Relaxed structures: ZrO2

In ZrO2, every Zr atom was replaced by Ti, Sn or Hf. Each began in the structure of ZrO2, and the atoms and the lattice relaxed within its symmetry.

TiO2 (Fm-3m), held on the lattice of ZrO2, relaxed in PBEsol (GPAW):
{"group": "Fm-3m", "cell": {"a": 5.054}, "sites": [["O", "8c", 0.25, 0.25, 0.25], ["Ti", "4a", 0, 0, 0]]}
